Crystal record: VTiSe3Te (Cm)

VTiSe3Te was derived from VPtSe3Te (Cm; itself made from PtSe2 by substitution) by replacing Pt by Ti.

How was it computed?
Structure relaxed by r2SCAN+D3(BJ) in the program VASP. Relaxed separately: rev-vdW-DF2 (VASP).

Computing times, on virtual CPUs of a shared Intel Xeon server
Method | k-points | One run
r2SCAN+D3(BJ) (VASP) | 10×7×10 | not given
rev-vdW-DF2 (VASP) | 10×7×10 | not given
OFR2 (VASP) | 10×7×10 | not given
HSE06+D3(BJ) (VASP) | 6×4×6 | not given
PBEsol+DMFT (w2dynamics) | 10×6×10 | 12 min on 8 CPUs
One run is the wall time to compute the 6-atom cell from scratch, at fixed geometry with those k-points, plus any analysis of its bands, orbitals and charges, which differs between methods. DMFT's k-points and times are for primitive cells, which can have fewer atoms, and one run covers its bands and all the iterations of its loop.

r2SCAN+D3(BJ) tends to overstate a metal's moments. The density of states is a broadened average over interpolated bands, and can be 20% or more from the value at the Fermi level itself. The spins were started parallel, and another order may lie lower.

Where are the atoms?
The crystal is monoclinic, Cm (No. 8), with a = 13.982 Å, b = 3.485 Å, c = 6.154 Å, β = 115.2°. Its sites are V 2a (0.0048, 0, 0.999); Se 2a (0.6191, 0, 0.281), 2a (0.3828, 0, 0.721), 2a (0.1255, 0, 0.786); Te 2a (0.8609, 0, 0.194); Ti 2a (0.5069, 0, 0.518).

What does the calculation predict?
Formation energy (eV/atom): r2SCAN+D3(BJ) gives −0.955, rev-vdW-DF2 gives −0.812
Spin moment per atom (μB): r2SCAN+D3(BJ) gives 0.22, rev-vdW-DF2 gives 0.19
Volume per atom (Å³): r2SCAN+D3(BJ) gives 22.61, rev-vdW-DF2 gives 22.14
Density of states at E_F (states/eV per atom): r2SCAN+D3(BJ) gives 0.41, rev-vdW-DF2 gives 0.61

It has no band gap in r2SCAN+D3(BJ), and the states at the Fermi level are mainly V d and Se p. With 13×9×13 k-points in place of 10×7×10, r2SCAN+D3(BJ) gives a density of states at E_F of 0.37 states/eV per atom. Dynamical mean-field theory (PBEsol+DMFT in w2dynamics; U = 3.7 eV and J = 0.57 eV on Ti d; U = 4.9 eV and J = 0.64 eV on V d; a static U of 3 eV on Se p and 2 eV on Te p) describes the paramagnet at 600 K. Such results depend on U and J, and some true Mott insulators stay metals. The paramagnet is a metal whose quasiparticles are damped, so its mass enhancement is rough. It has a mass enhancement of 1.9 and unscreened d moments of up to 1.1 μB.